Relaxed structures: MgCdZnTe3

One point defect at a time was put into MgCdZnTe3: Zn-on-Mg antisite; Te vacancy (next to 1 Cd and 3 Zn); Cd vacancy. The perfect cell has 24 atoms. Its lattice was held, and the atoms relaxed.

MgCdZnTe3 (P3m1), relaxed in LDA (SIESTA):
{"group": "P3m1", "cell": {"a": 4.455, "c": 10.975}, "sites": [["Cd", "1c", "2/3", "1/3", 0.3414], ["Mg", "1a", 0, 0, 0.9945], ["Te", "1a", 0, 0, 0.2471], ["Te", "1b", "1/3", "2/3", 0.9064], ["Te", "1c", "2/3", "1/3", 0.5947], ["Zn", "1b", "1/3", "2/3", 0.6659]]}

A neutral Zn-on-Mg antisite in MgCdZnTe3 (P3m1), 24-atom cell, relaxed in PBE (VASP):
{"group": "P3m1", "cell": {"a": 9.088, "c": 11.198}, "sites": [["Cd", "1b", "1/3", "2/3", 0.655], ["Cd", "3d", 0.3304, 0.1652, 0.6625], ["Mg", "3d", 0.5001, 0.0002, 0.006], ["Te", "1a", 0, 0, 0.7661], ["Te", "1b", "1/3", "2/3", 0.3992], ["Te", "1c", "2/3", "1/3", 0.094], ["Te", "3d", 0.0014, 0.5007, 0.7546], ["Te", "3d", 0.1617, 0.3234, 0.0889], ["Te", "3d", 0.3322, 0.1661, 0.4064], ["Zn", "1a", 0, 0, 0.0078], ["Zn", "1c", "2/3", "1/3", 0.3343], ["Zn", "3d", 0.1652, 0.3305, 0.3293]]}

A neutral Zn-on-Mg antisite in MgCdZnTe3 (P3m1), 24-atom cell, relaxed in LDA (SIESTA):
{"group": "P3m1", "cell": {"a": 8.909, "c": 10.975}, "sites": [["Cd", "1b", "1/3", "2/3", 0.6534], ["Cd", "3d", 0.3302, 0.1651, 0.6621], ["Mg", "3d", 0.5001, 0.0001, 0.0054], ["Te", "1a", 0, 0, 0.7646], ["Te", "1b", "1/3", "2/3", 0.399], ["Te", "1c", "2/3", "1/3", 0.0955], ["Te", "3d", 0.0018, 0.5009, 0.7523], ["Te", "3d", 0.1613, 0.3227, 0.0896], ["Te", "3d", 0.332, 0.166, 0.4076], ["Zn", "1a", 0, 0, 0.007], ["Zn", "1c", "2/3", "1/3", 0.3368], ["Zn", "3d", 0.1652, 0.3303, 0.331]]}

A neutral Te vacancy (next to 1 Cd and 3 Zn) in MgCdZnTe3 (P3m1), 24-atom cell, relaxed in PBE (VASP):
23
Lattice="9.0875 0 0 -4.5438 7.87 0 0 0 11.1979" pbc="T T T"
Mg 0.049 0.007 0.073
Mg 4.465 0.007 0.073
Mg -2.287 4.12 0.137
Te -0.019 2.677 1.031
Te 4.533 2.677 1.031
Te 2.257 6.578 0.964
Te -2.287 6.699 1.358
Zn -0.514 2.982 3.585
Zn 5.028 2.982 3.585
Zn 2.257 6.47 3.632
Zn -2.287 6.877 4.187
Te 6.801 1.297 4.641
Te 0.02 5.301 4.676
Te 4.493 5.301 4.676
Cd 2.257 0.49 6.403
Cd 6.801 1.307 7.645
Cd 0.188 5.157 7.611
Cd 4.326 5.157 7.611
Te 2.257 3.43 8.361
Te -4.461 7.853 8.436
Te -0.113 7.853 8.436
Te -2.287 4.004 8.529
Mg 2.257 3.96 11.127

A neutral Te vacancy (next to 1 Cd and 3 Zn) in MgCdZnTe3 (P3m1), 24-atom cell, relaxed in LDA (SIESTA):
23
Lattice="8.9092 0 0 -4.4546 7.7156 0 0 0 10.9746" pbc="T T T"
Mg -2.242 4.034 0.13
Mg -4.398 7.708 0.068
Mg -0.086 7.708 0.068
Te 2.213 6.418 0.931
Te -0.015 2.611 1.028
Te 4.44 2.611 1.028
Te -2.242 6.561 1.386
Zn -0.475 2.9 3.569
Zn 4.9 2.9 3.569
Zn 2.213 6.335 3.569
Zn -2.242 6.894 4.157
Te 6.667 1.225 4.588
Te -0.014 5.243 4.591
Te 4.439 5.243 4.591
Cd 2.213 0.649 6.295
Cd 0.189 5.039 7.416
Cd 4.236 5.039 7.416
Cd 6.667 1.26 7.493
Te 2.213 3.289 8.098
Te -4.359 7.679 8.24
Te -0.125 7.679 8.24
Te -2.242 3.918 8.325
Mg 2.213 3.845 10.86

A neutral Cd vacancy in MgCdZnTe3 (P3m1), 24-atom cell, spin-polarized, relaxed in PBE (VASP):
{"group": "P3m1", "cell": {"a": 9.088, "c": 11.198}, "sites": [["Cd", "3d", 0.3436, 0.1718, 0.6649], ["Mg", "1a", 0, 0, 0.0096], ["Mg", "3d", 0.0001, 0.5001, 0.9991], ["Te", "1a", 0, 0, 0.7556], ["Te", "1b", "1/3", "2/3", 0.417], ["Te", "1c", "2/3", "1/3", 0.0894], ["Te", "3d", 0.029, 0.5145, 0.7468], ["Te", "3d", 0.1681, 0.3361, 0.0931], ["Te", "3d", 0.3331, 0.1665, 0.4065], ["Zn", "1c", "2/3", "1/3", 0.3318], ["Zn", "3d", 0.1712, 0.3423, 0.3353]]}

A neutral Cd vacancy in MgCdZnTe3 (P3m1), 24-atom cell, spin-polarized, relaxed in LDA (SIESTA):
{"group": "P3m1", "cell": {"a": 8.909, "c": 10.975}, "sites": [["Cd", "3d", 0.012, 0.506, 0.6657], ["Mg", "1c", "2/3", "1/3", 0.0131], ["Mg", "3d", 0.1662, 0.3325, 0.9936], ["Te", "1a", 0, 0, 0.4321], ["Te", "1b", "1/3", "2/3", 0.0871], ["Te", "1c", "2/3", "1/3", 0.7555], ["Te", "3d", 0.1469, 0.2938, 0.7383], ["Te", "3d", 0.3272, 0.1636, 0.0957], ["Te", "3d", 0.5001, 0.0003, 0.4076], ["Zn", "1b", "1/3", "2/3", 0.3315], ["Zn", "3d", 0.3211, 0.1605, 0.3395]]}
